Tetragonal Cu2PSe4 from first principles

The starting structure is a calculated one from the Open Quantum Materials Database.

How was it computed?
r2SCAN: meta-GGA DFT (our DFT code), gave the structure
HSE06: hybrid DFT (our DFT code), at the r2SCAN geometry
PBEsol: plane-wave DFT (our DFT code), relaxed for itself
SevenNet-l3i5: machine-learned potential, relaxed for itself

Computing times, on virtual CPUs of a shared AMD EPYC server
Method | k-points | One run
r2SCAN (our DFT code) | 10×10×10 | 2.3 min on 1 CPU
r2SCAN (GPAW) | 10×10×10 | not given
PBEsol (our DFT code) | 10×10×10 | 1.6 min on 1 CPU
r2SCAN+SOC (our DFT code) | 10×10×10 | 4.6 min on 2 CPUs
MS-B86bl (VASP) | 10×10×10 | not given
HISS (our DFT code) | 10×10×10 | 4.4 min on 16 CPUs
HSE06 (our DFT code) | 10×10×10 | 82 s on 16 CPUs
SevenNet-l3i5 | n/a | under 1 s on 1 CPU
One run is the wall time to compute the 7-atom cell from scratch, at fixed geometry with those k-points, plus any analysis of its bands, orbitals and charges, which differs between methods.

The formation energy's elemental references include orthorhombic P. HSE06 tends to make a metal's bands too wide and its moments too large, so a GGA is often nearer to measurement. The density of states is a broadened average over interpolated bands, and can be 20% or more from the value at the Fermi level itself.

Where are the atoms?
The crystal is tetragonal (I-42m). Its primitive cell in POSCAR format:
Cu2PSe4
1.0
-2.8342 2.8342 4.9033
2.8342 -2.8342 4.9033
2.8342 2.8342 -4.9033
P Cu Se
1 2 4
Direct
0 0 0
0.25 0.75 0.5
0.75 0.25 0.5
0.881 0.3578 0
0.6422 0.6422 0.5232
0.3578 0.881 0
0.119 0.119 0.4768

What does the calculation predict?
Property | r2SCAN | HSE06 | PBEsol | SevenNet-l3i5
Formation energy (eV/atom) | −0.177 | n/a | −0.109 | −0.132
Volume per atom (Å³) | 22.51 | n/a | 21.57 | 23.71
Bulk modulus (GPa) | n/a | n/a | 39 | 34
Density of states at E_F (states/eV per atom) | 0.84 | 0.70 | 0.76 | n/a
Shear modulus (GPa) | n/a | n/a | 14 | 11
Debye temperature from elasticity (K) | n/a | n/a | 195 | 181
Highest phonon at Γ (cm⁻¹) | n/a | n/a | 379 | 368

It has no band gap in r2SCAN, and the states at the Fermi level are mainly Se p and Cu d. It has none in HISS or HSE06 either.

What is known of its stability?
At 0 K, PBEsol finds no imaginary vibration at the zone centre.